Relaxed structures: Ge7C

One point defect at a time was put into Ge7C: C vacancy; C-on-Ge antisite (site 3 of 7); C interstitial. The perfect cell has 32 atoms. Its lattice was held, and the atoms relaxed.

A neutral C vacancy in Ge7C (P3m1), 32-atom cell, relaxed in r2SCAN (VASP):
{"group": "P3m1", "cell": {"a": 7.652, "c": 12.689}, "sites": [["C", "3d", 0.5117, 0.0235, 0.7083], ["Ge", "1a", 0, 0, 0.0132], ["Ge", "1a", 0, 0, 0.2074], ["Ge", "1a", 0, 0, 0.6611], ["Ge", "1b", "1/3", "2/3", 0.2909], ["Ge", "1b", "1/3", "2/3", 0.4851], ["Ge", "1b", "1/3", "2/3", 0.7556], ["Ge", "1b", "1/3", "2/3", 0.9521], ["Ge", "3d", 0.0003, 0.5001, 0.0238], ["Ge", "3d", 0.3048, 0.1524, 0.4838], ["Ge", "3d", 0.3277, 0.1639, 0.289], ["Ge", "3d", 0.3382, 0.1691, 0.9473], ["Ge", "3d", 0.3689, 0.1845, 0.7514], ["Ge", "3d", 0.5, 0.0001, 0.2188], ["Ge", "3d", 0.5035, 0.007, 0.5506]]}

A neutral C-on-Ge antisite (site 3 of 7) in Ge7C (P3m1), 32-atom cell, relaxed in r2SCAN (VASP):
{"group": "P3m1", "cell": {"a": 7.652, "c": 12.689}, "sites": [["C", "1a", 0, 0, 0.2231], ["C", "1a", 0, 0, 0.7162], ["C", "3d", 0.0012, 0.5006, 0.7138], ["Ge", "1a", 0, 0, 0.0548], ["Ge", "1a", 0, 0, 0.5584], ["Ge", "1b", "1/3", "2/3", 0.2898], ["Ge", "1b", "1/3", "2/3", 0.4816], ["Ge", "1b", "1/3", "2/3", 0.7569], ["Ge", "1b", "1/3", "2/3", 0.9513], ["Ge", "3d", 0.0013, 0.5007, 0.0242], ["Ge", "3d", 0.0018, 0.5009, 0.217], ["Ge", "3d", 0.2979, 0.1489, 0.2801], ["Ge", "3d", 0.3229, 0.1614, 0.9614], ["Ge", "3d", 0.3265, 0.1632, 0.7627], ["Ge", "3d", 0.3269, 0.1635, 0.4767], ["Ge", "3d", 0.5013, 0.0026, 0.5534]]}

A neutral C-on-Ge antisite (site 3 of 7) in Ge7C (P3m1), 32-atom cell, relaxed in PBEsol (GPAW):
{"group": "P3m1", "cell": {"a": 7.645, "c": 12.717}, "sites": [["C", "1a", 0, 0, 0.2233], ["C", "1a", 0, 0, 0.717], ["C", "3d", 0.001, 0.5005, 0.7148], ["Ge", "1a", 0, 0, 0.0567], ["Ge", "1a", 0, 0, 0.5594], ["Ge", "1b", "1/3", "2/3", 0.2905], ["Ge", "1b", "1/3", "2/3", 0.4822], ["Ge", "1b", "1/3", "2/3", 0.7557], ["Ge", "1b", "1/3", "2/3", 0.9501], ["Ge", "3d", 0.0009, 0.5005, 0.0241], ["Ge", "3d", 0.0011, 0.5005, 0.2169], ["Ge", "3d", 0.2966, 0.1483, 0.2799], ["Ge", "3d", 0.3209, 0.1604, 0.9603], ["Ge", "3d", 0.3264, 0.1632, 0.7616], ["Ge", "3d", 0.3267, 0.1634, 0.4762], ["Ge", "3d", 0.5017, 0.0033, 0.5547]]}

A neutral C interstitial in Ge7C (P3m1), 32-atom cell, relaxed in r2SCAN (VASP):
33
Lattice="7.6519 0 0 -3.826 6.6267 0 0 0 12.6895" pbc="T T T"
Ge -0.001 0.025 0.219
Ge -1.866 3.365 0.382
Ge 1.879 3.357 0.377
Ge -0.001 6.597 0.382
Ge 0.019 0.013 2.705
Ge -1.85 3.331 2.828
Ge 1.9 3.345 2.817
Ge 0.037 6.6 2.828
Ge 1.935 1.111 3.632
Ge 3.853 4.432 3.632
Ge 5.779 1.105 3.691
Ge 0.023 4.429 3.844
Ge 1.974 1.142 6.062
Ge 5.741 1.128 6.142
Ge 3.845 4.382 6.062
Ge 0.016 4.433 6.331
Ge -3.783 6.626 6.926
Ge 3.838 0.071 7.111
Ge 1.976 3.301 7.109
Ge 5.704 3.303 7.111
C 0.706 0.356 8.939
C 3.892 5.874 8.939
C 3.839 0.22 9.1
C 2.122 3.217 9.095
C 5.576 3.228 9.1
Ge 0.013 4.435 9.554
Ge 2.243 1.333 9.713
Ge 3.814 4.054 9.713
Ge 5.277 1.395 9.775
Ge 0.009 4.437 12.059
Ge 1.963 1.154 12.151
Ge 5.681 1.162 12.159
Ge 3.829 4.386 12.151

A neutral C interstitial in Ge7C (P3m1), 32-atom cell, relaxed in PBEsol (GPAW):
33
Lattice="7.6449 0 0 -3.8224 6.6207 0 0 0 12.7166" pbc="T T T"
Ge 0.007 0.02 0.209
Ge -1.841 3.363 0.38
Ge 1.873 3.357 0.384
Ge 0.01 6.57 0.38
Ge 0.028 0.008 2.691
Ge -1.834 3.325 2.827
Ge 1.894 3.345 2.824
Ge 0.047 6.582 2.827
Ge 1.939 1.104 3.645
Ge 3.856 4.425 3.645
Ge 5.784 1.098 3.701
Ge 0.025 4.423 3.882
Ge 1.948 1.13 6.077
Ge 5.699 1.147 6.148
Ge 3.838 4.404 6.077
Ge 0.027 4.422 6.363
Ge -0.001 0.025 6.977
Ge 3.815 0.069 7.141
Ge 1.992 3.288 7.14
Ge 5.691 3.319 7.141
C 0.678 0.379 8.964
C 3.854 5.88 8.964
C 3.83 0.199 9.13
C 2.107 3.221 9.129
C 5.586 3.24 9.13
Ge 0.024 4.424 9.521
Ge 2.241 1.328 9.735
Ge 3.814 4.052 9.735
Ge 5.298 1.379 9.773
Ge 0.021 4.426 12.031
Ge 1.979 1.153 12.176
Ge 5.679 1.159 12.171
Ge 3.834 4.367 12.176
